Crystal record: Ag4Cu3Al (R3m)

The starting structure is that of Ag (Fm-3m), with 1/8 of the Ag replaced by Al and 3/8 of the Ag replaced by Cu in one ordered arrangement.

Method
The DFT code relaxed the cell in r2SCAN, with the DFT code's soft PAW datasets, plane waves to 500 eV, Gaussian smearing of 0.1 eV. A copy was also relaxed with PBEsol and the machine-learned potential SevenNet-0.

Computing times, on virtual CPUs of a shared Intel Xeon server
Method | k-points | One run
r2SCAN | 14×14×14 | 2.8 min on 4 CPUs
PBEsol | 14×14×14 | 4.5 min on 2 CPUs
r2SCAN+SOC | 14×14×14 | 4.6 min on 6 CPUs
HSE06 | 13×13×13 | 3.3 min on 16 CPUs
SevenNet-0 | n/a | under 1 s on 1 CPU
One run is the wall time to compute the 8-atom cell from scratch, at fixed geometry with those k-points, plus any analysis of its bands, orbitals and charges, which differs between methods.

The density of states is a broadened average over interpolated bands, and can be 20% or more from the value at the Fermi level itself.

Structure
The crystal is trigonal (R3m). Its primitive cell in extended XYZ format, in Å:
8
Lattice="-2.8048 0 0 1.4024 -2.429 0 1.4024 0.8097 17.5859" pbc="T T T"
Al 0 0 6.377
Cu -1.402 -0.81 2.479
Cu 0 -1.619 4.4
Cu 0 -1.619 10.854
Ag 0 0 0.305
Ag -1.402 -0.81 8.675
Ag 0 0 13.01
Ag 1.402 -0.81 15.449

Properties
Property | r2SCAN | PBEsol | SevenNet-0
Formation energy (eV/atom) | 0.065 | 0.048 | 0.051
Volume per atom (Å³) | 14.98 | 14.63 | 15.60
Bulk modulus (GPa) | n/a | 128 | 98
Density of states at E_F (states/eV per atom) | 0.28 | 0.29 | n/a
Shear modulus (GPa) | n/a | 42 | 21
Debye temperature from elasticity (K) | n/a | 293 | 209
Highest phonon at Γ (cm⁻¹) | n/a | 293 | 311

It has no band gap in r2SCAN. It has none in HSE06 either.

Stability
At 0 K, PBEsol finds no imaginary vibration at the zone centre. In r2SCAN it is unstable against its elements.